Monoclinic Sn2PbGeSi8 from first principles

Sn2PbGeSi8 was derived from Sn3GeSi8 (Cm; itself made from Si by substitution) by replacing 33.3% of the Sn by Pb in an ordered pattern.

VASP relaxed the cell in PBEsol, with PBE PAW potentials (Si, Ge_d, Sn_d, Pb_d), a 500 eV cutoff, Gaussian smearing of 0.02 eV. A copy was also relaxed with the machine-learned potential MACE-MPA-0.

Computing times, on virtual CPUs of a shared server
Method | k-points | One run
PBEsol (VASP) | 6×6×3 | not given
r2SCAN (GPAW) | 6×6×3 | 13 min on 6 CPUs
HSE06 (VASP) | 4×4×2 | not given
MACE-MPA-0 | n/a | under 1 s on 1 CPU
One run is the wall time to compute the 12-atom cell from scratch, at fixed geometry with those k-points, plus any analysis of its bands, orbitals and charges, which differs between methods.

Monoclinic, Cm (No. 8), with a = 15.065 Å, b = 4.043 Å, c = 9.727 Å, β = 105.9°
Si 2a (0.9053, 0, 0.776), 2a (0.6415, 0, 0.717), 2a (0.2441, 0, 0.404), 2a (0.9603, 0, 0.354), 2a (0.3683, 0, 0.291), 2a (0.0904, 0, 0.254), 2a (0.7086, 0, 0.965), 2a (0.4156, 0, 0.908)
Ge 2a (0.2992, 0, 0.036)
Pb 2a (0.0318, 0, 0.638)
Sn 2a (0.7585, 0, 0.570), 2a (0.5762, 0, 0.088)

Property | Method and value
Formation energy (eV/atom) | PBEsol gives 0.184, MACE-MPA-0 gives 0.170
Volume per atom (Å³) | PBEsol gives 23.74, MACE-MPA-0 gives 24.41
Bulk modulus (GPa) | MACE-MPA-0 gives 68

It has no band gap in PBEsol.

At 0 K, MACE-MPA-0 finds no imaginary vibration in a supercell of 24 atoms. In PBEsol it is unstable against its elements.